Relaxed structures: C28H14Cl2N4

Biaxial strain was applied to C28H14Cl2N4 in the (001) plane. Positive strain is tensile. The atoms and the rest of the lattice relaxed, so that the only stress is the imposed one.

C28H14Cl2N4 (P-1), relaxed in vdW-DF2 (VASP):
{"group": "P-1", "cell": {"a": 7.517, "b": 8.057, "c": 9.825, "alpha": 67.77, "beta": 78.37, "gamma": 87.87}, "sites": [["C", "2i", 0.0261, 0.289, 0.2119], ["C", "2i", 0.0448, 0.474, 0.3605], ["C", "2i", 0.0657, 0.6606, 0.5113], ["C", "2i", 0.085, 0.8368, 0.6647], ["C", "2i", 0.0911, 0.4472, 0.221], ["C", "2i", 0.1091, 0.6353, 0.3682], ["C", "2i", 0.1308, 0.8122, 0.528], ["C", "2i", 0.2016, 0.5788, 0.0942], ["C", "2i", 0.212, 0.7648, 0.237], ["C", "2i", 0.2581, 0.7365, 0.1021], ["C", "2i", 0.4073, 0.3784, 0.6415], ["C", "2i", 0.4314, 0.3295, 0.5204], ["C", "2i", 0.4762, 0.5521, 0.6271], ["C", "2i", 0.4906, 0.2508, 0.2588], ["Cl", "2i", 0.2897, 0.2332, 0.8166], ["H", "2i", 0.0642, 0.2693, 0.1067], ["H", "2i", 0.1367, 0.9557, 0.6733], ["H", "2i", 0.2175, 0.9135, 0.4343], ["H", "2i", 0.2405, 0.5538, 0.9916], ["H", "2i", 0.261, 0.8883, 0.2388], ["H", "2i", 0.3417, 0.8368, 0.0048], ["H", "2i", 0.3811, 0.1991, 0.5331], ["N", "2i", 0.4469, 0.1159, 0.2517], ["N", "2i", 0.4523, 0.5932, 0.749]]}

C28H14Cl2N4 (P-1), relaxed in rev-vdW-DF2 (CP2K):
{"group": "P-1", "cell": {"a": 7.215, "b": 8.05, "c": 9.805, "alpha": 68.15, "beta": 78.55, "gamma": 87.16}, "sites": [["C", "2i", 0.026, 0.2881, 0.212], ["C", "2i", 0.0445, 0.4735, 0.3608], ["C", "2i", 0.0664, 0.6602, 0.5114], ["C", "2i", 0.0853, 0.838, 0.6645], ["C", "2i", 0.0907, 0.4464, 0.2216], ["C", "2i", 0.1098, 0.6342, 0.3689], ["C", "2i", 0.1317, 0.8125, 0.5278], ["C", "2i", 0.2027, 0.5767, 0.095], ["C", "2i", 0.2138, 0.7631, 0.2384], ["C", "2i", 0.2601, 0.7344, 0.1032], ["C", "2i", 0.4075, 0.3779, 0.6401], ["C", "2i", 0.4321, 0.3302, 0.5177], ["C", "2i", 0.4756, 0.5504, 0.6282], ["C", "2i", 0.4904, 0.2536, 0.258], ["Cl", "2i", 0.2888, 0.2328, 0.8139], ["H", "2i", 0.0654, 0.2683, 0.1055], ["H", "2i", 0.1371, 0.9585, 0.6734], ["H", "2i", 0.2195, 0.9148, 0.4329], ["H", "2i", 0.2427, 0.5503, 0.9914], ["H", "2i", 0.2647, 0.8872, 0.241], ["H", "2i", 0.346, 0.8345, 0.005], ["H", "2i", 0.3816, 0.1991, 0.5287], ["N", "2i", 0.4442, 0.117, 0.2528], ["N", "2i", 0.4507, 0.5892, 0.7519]]}

C28H14Cl2N4 (P-1), +0.75% biaxial strain in the (001) plane, relaxed in r2SCAN+D3(BJ) (our DFT code):
{"group": "P-1", "cell": {"a": 7.261, "b": 8.053, "c": 9.74, "alpha": 67.09, "beta": 78.54, "gamma": 87.21}, "sites": [["C", "2i", 0.0293, 0.2945, 0.2107], ["C", "2i", 0.0459, 0.4762, 0.3601], ["C", "2i", 0.0656, 0.659, 0.5115], ["C", "2i", 0.0822, 0.8327, 0.6653], ["C", "2i", 0.0933, 0.4516, 0.2201], ["C", "2i", 0.1104, 0.6357, 0.3681], ["C", "2i", 0.1298, 0.8099, 0.5279], ["C", "2i", 0.2049, 0.5838, 0.0928], ["C", "2i", 0.2149, 0.7658, 0.2369], ["C", "2i", 0.2618, 0.7399, 0.1011], ["C", "2i", 0.4077, 0.3776, 0.6426], ["C", "2i", 0.4321, 0.3298, 0.5211], ["C", "2i", 0.4762, 0.551, 0.627], ["C", "2i", 0.4913, 0.2535, 0.2611], ["Cl", "2i", 0.2912, 0.2342, 0.8173], ["H", "2i", 0.0693, 0.277, 0.1041], ["H", "2i", 0.1331, 0.9517, 0.6741], ["H", "2i", 0.2176, 0.9127, 0.4329], ["H", "2i", 0.2445, 0.5598, 0.989], ["H", "2i", 0.2647, 0.8886, 0.2399], ["H", "2i", 0.3469, 0.841, 0.0026], ["H", "2i", 0.382, 0.199, 0.5344], ["N", "2i", 0.4475, 0.1181, 0.2567], ["N", "2i", 0.4522, 0.5903, 0.7491]]}

C28H14Cl2N4 (P-1), +0.75% biaxial strain in the (001) plane, relaxed in rVV10 (our DFT code):
{"group": "P-1", "cell": {"a": 7.314, "b": 8.022, "c": 9.732, "alpha": 66.91, "beta": 78.51, "gamma": 87.1}, "sites": [["C", "2i", 0.0297, 0.2933, 0.2084], ["C", "2i", 0.0462, 0.4762, 0.359], ["C", "2i", 0.0656, 0.6604, 0.5116], ["C", "2i", 0.0829, 0.8349, 0.6669], ["C", "2i", 0.0941, 0.4516, 0.218], ["C", "2i", 0.1104, 0.6373, 0.3671], ["C", "2i", 0.1304, 0.8122, 0.5284], ["C", "2i", 0.2063, 0.5851, 0.09], ["C", "2i", 0.2147, 0.7693, 0.2347], ["C", "2i", 0.2625, 0.7431, 0.0981], ["C", "2i", 0.4073, 0.3768, 0.6438], ["C", "2i", 0.4313, 0.3286, 0.5216], ["C", "2i", 0.4764, 0.5513, 0.6279], ["C", "2i", 0.4902, 0.2506, 0.26], ["Cl", "2i", 0.2893, 0.2314, 0.8207], ["H", "2i", 0.0698, 0.2757, 0.101], ["H", "2i", 0.1346, 0.9545, 0.676], ["H", "2i", 0.2192, 0.9157, 0.4329], ["H", "2i", 0.2471, 0.5607, 0.9856], ["H", "2i", 0.2643, 0.8935, 0.2375], ["H", "2i", 0.3479, 0.8454, 0.9988], ["H", "2i", 0.3807, 0.1964, 0.5354], ["N", "2i", 0.4467, 0.1135, 0.2555], ["N", "2i", 0.4529, 0.5914, 0.7509]]}

C28H14Cl2N4 (P-1), +0.75% biaxial strain in the (001) plane, relaxed in rev-vdW-DF2 (CP2K):
{"group": "P-1", "cell": {"a": 7.271, "b": 8.109, "c": 9.809, "alpha": 67.07, "beta": 78.53, "gamma": 87.1}, "sites": [["C", "2i", 0.0291, 0.2949, 0.2109], ["C", "2i", 0.0459, 0.4762, 0.3603], ["C", "2i", 0.0659, 0.6588, 0.5114], ["C", "2i", 0.0829, 0.8325, 0.6651], ["C", "2i", 0.0935, 0.4517, 0.2204], ["C", "2i", 0.1108, 0.6355, 0.3682], ["C", "2i", 0.1303, 0.8097, 0.5277], ["C", "2i", 0.2062, 0.5831, 0.0933], ["C", "2i", 0.216, 0.7656, 0.2371], ["C", "2i", 0.2635, 0.7394, 0.1014], ["C", "2i", 0.4069, 0.3778, 0.6416], ["C", "2i", 0.4314, 0.3307, 0.5197], ["C", "2i", 0.4756, 0.5497, 0.6277], ["C", "2i", 0.4904, 0.2555, 0.2602], ["Cl", "2i", 0.2874, 0.232, 0.8172], ["H", "2i", 0.0693, 0.2773, 0.1038], ["H", "2i", 0.1345, 0.9518, 0.674], ["H", "2i", 0.2186, 0.9131, 0.4325], ["H", "2i", 0.2468, 0.5587, 0.9894], ["H", "2i", 0.2666, 0.8887, 0.2397], ["H", "2i", 0.3501, 0.8403, 0.0026], ["H", "2i", 0.3806, 0.1998, 0.5325], ["N", "2i", 0.445, 0.1195, 0.2556], ["N", "2i", 0.4507, 0.5878, 0.7512]]}

C28H14Cl2N4 (P-1), +1.5% biaxial strain in the (001) plane, relaxed in r2SCAN+D3(BJ) (our DFT code):
{"group": "P-1", "cell": {"a": 7.316, "b": 8.114, "c": 9.715, "alpha": 66.36, "beta": 78.73, "gamma": 87.22}, "sites": [["C", "2i", 0.0305, 0.2977, 0.2105], ["C", "2i", 0.0464, 0.4772, 0.3597], ["C", "2i", 0.0654, 0.6579, 0.5111], ["C", "2i", 0.0814, 0.8294, 0.6649], ["C", "2i", 0.0944, 0.4537, 0.2194], ["C", "2i", 0.1108, 0.6356, 0.3673], ["C", "2i", 0.1293, 0.8076, 0.5271], ["C", "2i", 0.2064, 0.5857, 0.0914], ["C", "2i", 0.2158, 0.7657, 0.2353], ["C", "2i", 0.2631, 0.7408, 0.0991], ["C", "2i", 0.4082, 0.3782, 0.6442], ["C", "2i", 0.4317, 0.3303, 0.5232], ["C", "2i", 0.477, 0.5511, 0.6266], ["C", "2i", 0.49, 0.2537, 0.2634], ["Cl", "2i", 0.2922, 0.2354, 0.8208], ["H", "2i", 0.0708, 0.281, 0.1036], ["H", "2i", 0.1323, 0.9475, 0.6733], ["H", "2i", 0.2173, 0.9103, 0.4317], ["H", "2i", 0.2463, 0.5625, 0.9874], ["H", "2i", 0.2655, 0.8877, 0.2379], ["H", "2i", 0.3484, 0.8418, 0.9999], ["H", "2i", 0.3814, 0.1997, 0.5383], ["N", "2i", 0.447, 0.1187, 0.2597], ["N", "2i", 0.4538, 0.5905, 0.7483]]}

C28H14Cl2N4 (P-1), +1.5% biaxial strain in the (001) plane, relaxed in rVV10 (our DFT code):
{"group": "P-1", "cell": {"a": 7.37, "b": 8.082, "c": 9.697, "alpha": 66.2, "beta": 78.78, "gamma": 87.11}, "sites": [["C", "2i", 0.0311, 0.2963, 0.2079], ["C", "2i", 0.0468, 0.4772, 0.3586], ["C", "2i", 0.0653, 0.6593, 0.5113], ["C", "2i", 0.0818, 0.8316, 0.6667], ["C", "2i", 0.0953, 0.4535, 0.2172], ["C", "2i", 0.1107, 0.6372, 0.3663], ["C", "2i", 0.1297, 0.8099, 0.5278], ["C", "2i", 0.2078, 0.5867, 0.0884], ["C", "2i", 0.2156, 0.769, 0.2331], ["C", "2i", 0.2637, 0.7437, 0.0961], ["C", "2i", 0.4078, 0.3778, 0.6454], ["C", "2i", 0.4309, 0.329, 0.5238], ["C", "2i", 0.4773, 0.5519, 0.6274], ["C", "2i", 0.4886, 0.2501, 0.2623], ["Cl", "2i", 0.2905, 0.2333, 0.8244], ["H", "2i", 0.0715, 0.2794, 0.1002], ["H", "2i", 0.1335, 0.9503, 0.6756], ["H", "2i", 0.2186, 0.9133, 0.4318], ["H", "2i", 0.2489, 0.563, 0.9839], ["H", "2i", 0.265, 0.8922, 0.2356], ["H", "2i", 0.3492, 0.8458, 0.9961], ["H", "2i", 0.3801, 0.197, 0.5396], ["N", "2i", 0.4457, 0.1135, 0.2586], ["N", "2i", 0.4547, 0.5923, 0.7501]]}

C28H14Cl2N4 (P-1), +1.5% biaxial strain in the (001) plane, relaxed in rev-vdW-DF2 (CP2K):
{"group": "P-1", "cell": {"a": 7.326, "b": 8.169, "c": 9.793, "alpha": 66.35, "beta": 78.65, "gamma": 87.1}, "sites": [["C", "2i", 0.0311, 0.2979, 0.2108], ["C", "2i", 0.0468, 0.4772, 0.36], ["C", "2i", 0.0655, 0.6577, 0.511], ["C", "2i", 0.0816, 0.8292, 0.6646], ["C", "2i", 0.0952, 0.4535, 0.22], ["C", "2i", 0.1114, 0.6354, 0.3675], ["C", "2i", 0.1296, 0.8075, 0.527], ["C", "2i", 0.2082, 0.585, 0.0921], ["C", "2i", 0.2171, 0.7655, 0.2356], ["C", "2i", 0.2652, 0.7403, 0.0996], ["C", "2i", 0.4069, 0.3784, 0.643], ["C", "2i", 0.4312, 0.3312, 0.5216], ["C", "2i", 0.4758, 0.5498, 0.6273], ["C", "2i", 0.4903, 0.2554, 0.2629], ["Cl", "2i", 0.2877, 0.2331, 0.8203], ["H", "2i", 0.0717, 0.2811, 0.1036], ["H", "2i", 0.1332, 0.9476, 0.6731], ["H", "2i", 0.2184, 0.9107, 0.4314], ["H", "2i", 0.2491, 0.5613, 0.9881], ["H", "2i", 0.2675, 0.8878, 0.2379], ["H", "2i", 0.3519, 0.8412, 0.0003], ["H", "2i", 0.3803, 0.2006, 0.5359], ["N", "2i", 0.4457, 0.1194, 0.2599], ["N", "2i", 0.4512, 0.588, 0.7504]]}

C28H14Cl2N4 (P-1), +2.25% biaxial strain in the (001) plane, relaxed in r2SCAN+D3(BJ) (our DFT code):
{"group": "P-1", "cell": {"a": 7.371, "b": 8.175, "c": 9.718, "alpha": 65.64, "beta": 78.74, "gamma": 87.22}, "sites": [["C", "2i", 0.0308, 0.3003, 0.2113], ["C", "2i", 0.0469, 0.4779, 0.3598], ["C", "2i", 0.0658, 0.6568, 0.5103], ["C", "2i", 0.0816, 0.8265, 0.6632], ["C", "2i", 0.0953, 0.4551, 0.2195], ["C", "2i", 0.1119, 0.6352, 0.3665], ["C", "2i", 0.1297, 0.8056, 0.5254], ["C", "2i", 0.2082, 0.5866, 0.0908], ["C", "2i", 0.2182, 0.7647, 0.2338], ["C", "2i", 0.2658, 0.7406, 0.0977], ["C", "2i", 0.408, 0.3785, 0.6453], ["C", "2i", 0.4313, 0.3309, 0.5248], ["C", "2i", 0.4771, 0.5507, 0.6262], ["C", "2i", 0.4898, 0.2551, 0.2652], ["Cl", "2i", 0.2918, 0.2356, 0.8233], ["H", "2i", 0.071, 0.2842, 0.1044], ["H", "2i", 0.1329, 0.9438, 0.6709], ["H", "2i", 0.2181, 0.9082, 0.4295], ["H", "2i", 0.2481, 0.564, 0.9869], ["H", "2i", 0.2685, 0.8858, 0.2358], ["H", "2i", 0.3519, 0.8411, 0.9979], ["H", "2i", 0.3809, 0.2008, 0.5411], ["N", "2i", 0.4471, 0.1207, 0.2623], ["N", "2i", 0.4539, 0.5897, 0.7475]]}

C28H14Cl2N4 (P-1), +2.25% biaxial strain in the (001) plane, relaxed in rVV10 (our DFT code):
{"group": "P-1", "cell": {"a": 7.425, "b": 8.143, "c": 9.663, "alpha": 65.49, "beta": 79.04, "gamma": 87.12}, "sites": [["C", "2i", 0.0322, 0.299, 0.2077], ["C", "2i", 0.0472, 0.4781, 0.3582], ["C", "2i", 0.0651, 0.6582, 0.5108], ["C", "2i", 0.081, 0.8285, 0.6663], ["C", "2i", 0.0963, 0.4551, 0.2165], ["C", "2i", 0.111, 0.637, 0.3654], ["C", "2i", 0.1293, 0.8077, 0.527], ["C", "2i", 0.2089, 0.5881, 0.0869], ["C", "2i", 0.2162, 0.7686, 0.2313], ["C", "2i", 0.2646, 0.7442, 0.0939], ["C", "2i", 0.4083, 0.3788, 0.6471], ["C", "2i", 0.4303, 0.3295, 0.526], ["C", "2i", 0.4784, 0.5524, 0.6268], ["C", "2i", 0.4868, 0.2498, 0.2647], ["Cl", "2i", 0.2918, 0.2351, 0.8282], ["H", "2i", 0.073, 0.2827, 0.0997], ["H", "2i", 0.1327, 0.9464, 0.6748], ["H", "2i", 0.2184, 0.9109, 0.4305], ["H", "2i", 0.2503, 0.565, 0.9822], ["H", "2i", 0.2654, 0.8911, 0.2335], ["H", "2i", 0.3501, 0.8461, 0.9933], ["H", "2i", 0.3793, 0.1978, 0.5437], ["N", "2i", 0.4443, 0.1137, 0.2617], ["N", "2i", 0.4566, 0.5931, 0.7492]]}

C28H14Cl2N4 (P-1), +2.25% biaxial strain in the (001) plane, relaxed in vdW-DF2 (VASP):
{"group": "P-1", "cell": {"a": 7.677, "b": 8.24, "c": 9.758, "alpha": 65.17, "beta": 78.84, "gamma": 87.76}, "sites": [["C", "2i", 0.0328, 0.3021, 0.2095], ["C", "2i", 0.0475, 0.4789, 0.3589], ["C", "2i", 0.0642, 0.657, 0.5105], ["C", "2i", 0.0796, 0.8247, 0.6651], ["C", "2i", 0.0965, 0.4567, 0.2179], ["C", "2i", 0.1105, 0.6368, 0.3656], ["C", "2i", 0.1275, 0.805, 0.5267], ["C", "2i", 0.208, 0.5896, 0.0888], ["C", "2i", 0.215, 0.7678, 0.2319], ["C", "2i", 0.2634, 0.7441, 0.0955], ["C", "2i", 0.4079, 0.3803, 0.6468], ["C", "2i", 0.4296, 0.3307, 0.5276], ["C", "2i", 0.4784, 0.5528, 0.6253], ["C", "2i", 0.4872, 0.2505, 0.2673], ["Cl", "2i", 0.291, 0.2366, 0.8285], ["H", "2i", 0.0727, 0.2862, 0.1031], ["H", "2i", 0.1306, 0.9408, 0.6731], ["H", "2i", 0.2151, 0.9071, 0.4317], ["H", "2i", 0.2484, 0.568, 0.9853], ["H", "2i", 0.2632, 0.8888, 0.2331], ["H", "2i", 0.3477, 0.8452, 0.9962], ["H", "2i", 0.3783, 0.2009, 0.5463], ["N", "2i", 0.4454, 0.1166, 0.2633], ["N", "2i", 0.4564, 0.5942, 0.7459]]}

C28H14Cl2N4 (P-1), +2.25% biaxial strain in the (001) plane, relaxed in rev-vdW-DF2 (CP2K):
{"group": "P-1", "cell": {"a": 7.381, "b": 8.23, "c": 9.768, "alpha": 65.68, "beta": 78.83, "gamma": 87.11}, "sites": [["C", "2i", 0.0321, 0.3004, 0.2108], ["C", "2i", 0.0473, 0.478, 0.3597], ["C", "2i", 0.0654, 0.6566, 0.5105], ["C", "2i", 0.0809, 0.8263, 0.6639], ["C", "2i", 0.0962, 0.455, 0.2195], ["C", "2i", 0.1118, 0.6352, 0.3667], ["C", "2i", 0.1293, 0.8053, 0.526], ["C", "2i", 0.2095, 0.5862, 0.0909], ["C", "2i", 0.218, 0.765, 0.2339], ["C", "2i", 0.2664, 0.7406, 0.0977], ["C", "2i", 0.4073, 0.3791, 0.6445], ["C", "2i", 0.4308, 0.3317, 0.5235], ["C", "2i", 0.4765, 0.55, 0.6269], ["C", "2i", 0.4891, 0.2558, 0.2644], ["Cl", "2i", 0.2885, 0.2344, 0.8236], ["H", "2i", 0.0731, 0.2842, 0.1034], ["H", "2i", 0.1325, 0.9438, 0.672], ["H", "2i", 0.2183, 0.9083, 0.43], ["H", "2i", 0.2506, 0.5631, 0.9868], ["H", "2i", 0.2684, 0.8865, 0.2359], ["H", "2i", 0.3532, 0.8412, 0.9978], ["H", "2i", 0.3797, 0.2015, 0.5394], ["N", "2i", 0.4451, 0.1207, 0.2615], ["N", "2i", 0.4525, 0.5882, 0.7498]]}

C28H14Cl2N4 (P-1), +2.25% biaxial strain in the (001) plane, other dimensions held, relaxed in r2SCAN+D3(BJ) (our DFT code):
{"group": "P-1", "cell": {"a": 7.373, "b": 8.173, "c": 9.788, "alpha": 67.4, "beta": 78.35, "gamma": 87.23}, "sites": [["C", "2i", 0.0294, 0.2954, 0.2126], ["C", "2i", 0.0462, 0.4752, 0.3611], ["C", "2i", 0.0653, 0.6566, 0.5115], ["C", "2i", 0.0811, 0.829, 0.664], ["C", "2i", 0.0936, 0.4499, 0.222], ["C", "2i", 0.1109, 0.632, 0.3691], ["C", "2i", 0.1284, 0.8055, 0.5276], ["C", "2i", 0.205, 0.5787, 0.0956], ["C", "2i", 0.2163, 0.7583, 0.2392], ["C", "2i", 0.2628, 0.7318, 0.1041], ["C", "2i", 0.4086, 0.3819, 0.6423], ["C", "2i", 0.4323, 0.332, 0.5227], ["C", "2i", 0.4768, 0.5532, 0.6252], ["C", "2i", 0.4901, 0.2511, 0.2657], ["Cl", "2i", 0.2935, 0.2432, 0.8167], ["H", "2i", 0.0685, 0.2775, 0.1066], ["H", "2i", 0.1317, 0.9463, 0.6725], ["H", "2i", 0.2154, 0.9062, 0.4333], ["H", "2i", 0.2441, 0.5549, 0.9922], ["H", "2i", 0.2666, 0.8788, 0.2423], ["H", "2i", 0.3479, 0.8304, 0.0064], ["H", "2i", 0.3824, 0.2027, 0.5375], ["N", "2i", 0.4464, 0.1174, 0.262], ["N", "2i", 0.4533, 0.5948, 0.7454]]}

C28H14Cl2N4 (P-1), +2.25% biaxial strain in the (001) plane, other dimensions held, relaxed in rVV10 (our DFT code):
{"group": "P-1", "cell": {"a": 7.427, "b": 8.141, "c": 9.775, "alpha": 67.33, "beta": 78.27, "gamma": 87.12}, "sites": [["C", "2i", 0.0302, 0.2943, 0.2098], ["C", "2i", 0.0465, 0.4753, 0.3598], ["C", "2i", 0.0649, 0.658, 0.5117], ["C", "2i", 0.081, 0.8312, 0.6661], ["C", "2i", 0.0945, 0.45, 0.2195], ["C", "2i", 0.1106, 0.6338, 0.3681], ["C", "2i", 0.1284, 0.8079, 0.5284], ["C", "2i", 0.206, 0.5803, 0.0923], ["C", "2i", 0.2155, 0.762, 0.237], ["C", "2i", 0.2627, 0.7354, 0.1009], ["C", "2i", 0.4083, 0.3816, 0.6436], ["C", "2i", 0.4317, 0.3306, 0.5235], ["C", "2i", 0.477, 0.5543, 0.6259], ["C", "2i", 0.4887, 0.2471, 0.2648], ["Cl", "2i", 0.292, 0.2413, 0.8204], ["H", "2i", 0.0695, 0.2763, 0.1029], ["H", "2i", 0.132, 0.9493, 0.675], ["H", "2i", 0.216, 0.9094, 0.4335], ["H", "2i", 0.246, 0.5563, 0.988], ["H", "2i", 0.2653, 0.8838, 0.24], ["H", "2i", 0.3476, 0.8353, 0.0023], ["H", "2i", 0.3816, 0.1998, 0.5391], ["N", "2i", 0.4448, 0.112, 0.2608], ["N", "2i", 0.454, 0.5971, 0.747]]}

C28H14Cl2N4 (P-1), +2.25% biaxial strain in the (001) plane, other dimensions held, relaxed in rev-vdW-DF2 (CP2K):
{"group": "P-1", "cell": {"a": 7.383, "b": 8.229, "c": 9.857, "alpha": 67.53, "beta": 78.24, "gamma": 87.12}, "sites": [["C", "2i", 0.0296, 0.2955, 0.2125], ["C", "2i", 0.0463, 0.4752, 0.3611], ["C", "2i", 0.0653, 0.6564, 0.5115], ["C", "2i", 0.0813, 0.8289, 0.6642], ["C", "2i", 0.0938, 0.4497, 0.2222], ["C", "2i", 0.111, 0.6318, 0.3694], ["C", "2i", 0.1286, 0.8053, 0.5277], ["C", "2i", 0.206, 0.5779, 0.096], ["C", "2i", 0.2167, 0.758, 0.2394], ["C", "2i", 0.2638, 0.7312, 0.1045], ["C", "2i", 0.4079, 0.3817, 0.6411], ["C", "2i", 0.4319, 0.3332, 0.5205], ["C", "2i", 0.4761, 0.5513, 0.6265], ["C", "2i", 0.4895, 0.254, 0.2639], ["Cl", "2i", 0.29, 0.2401, 0.816], ["H", "2i", 0.0691, 0.2774, 0.106], ["H", "2i", 0.1324, 0.9464, 0.673], ["H", "2i", 0.2161, 0.9064, 0.4333], ["H", "2i", 0.2461, 0.5535, 0.9924], ["H", "2i", 0.2675, 0.8789, 0.2424], ["H", "2i", 0.35, 0.8297, 0.0066], ["H", "2i", 0.3812, 0.2041, 0.5341], ["N", "2i", 0.4442, 0.1194, 0.2607], ["N", "2i", 0.4518, 0.5912, 0.7486]]}
